Relaxed structures: SrCr4Se8

In SrCr4Se8, the spins of the Cr atoms were started parallel, alternating in sign from one plane of Cr to the next, or absent. Indices refer to the conventional cell of the ordered crystal (R-3m). The atoms, the lattice and the sizes of the moments relaxed in each state.

SrCr4Se8 (R-3m), spins ferromagnetic, relaxed in PBEsol (VASP):
{"group": "R-3m", "cell": {"a": 7.054, "c": 21.963}, "sites": [["Cr", "3b", 0, 0, 0.5], ["Cr", "9d", 0, 0.5, 0.5], ["Se", "6c", 0, 0, 0.2315], ["Se", "18h", 0.0045, 0.5023, 0.2312], ["Sr", "3a", 0, 0, 0]]}

SrCr4Se8 (started in R-3m), spins alternating (10-10) planes, relaxed in r2SCAN (VASP):
{"group": "C2/m", "cell": {"a": 12.049, "b": 7.168, "c": 8.491, "beta": 117.25}, "sites": [["Cr", "2c", 0, 0, 0.5], ["Cr", "2d", 0, 0.5, 0.5], ["Cr", "4f", 0.25, 0.25, 0.5], ["Se", "4i", 0.2301, 0.5, 0.6949], ["Se", "4i", 0.233, 0, 0.6975], ["Se", "8j", 0.0172, 0.2528, 0.305], ["Sr", "2a", 0, 0, 0]]}

SrCr4Se8 (started in R-3m), spins alternating (10-10) planes, relaxed in PBEsol (VASP):
{"group": "C2/m", "cell": {"a": 11.646, "b": 7.046, "c": 8.377, "beta": 115.92}, "sites": [["Cr", "2c", 0, 0, 0.5], ["Cr", "2d", 0, 0.5, 0.5], ["Cr", "4f", 0.25, 0.25, 0.5], ["Se", "4i", 0.2299, 0.5, 0.6956], ["Se", "4i", 0.2324, 0, 0.6969], ["Se", "8j", 0.0173, 0.2532, 0.3049], ["Sr", "2a", 0, 0, 0]]}

SrCr4Se8 (R-3m), no spin, relaxed in r2SCAN (VASP):
{"group": "R-3m", "cell": {"a": 6.741, "c": 23.042}, "sites": [["Cr", "3b", 0, 0, 0.5], ["Cr", "9d", 0, 0.5, 0.5], ["Se", "6c", 0, 0, 0.2312], ["Se", "18h", 0.0038, 0.5019, 0.2309], ["Sr", "3a", 0, 0, 0]]}

SrCr4Se8 (R-3m), no spin, relaxed in PBEsol (VASP):
{"group": "R-3m", "cell": {"a": 6.474, "c": 23.748}, "sites": [["Cr", "3b", 0, 0, 0.5], ["Cr", "9d", 0, 0.5, 0.5], ["Se", "6c", 0, 0, 0.232], ["Se", "18h", 0.0025, 0.5013, 0.2316], ["Sr", "3a", 0, 0, 0]]}
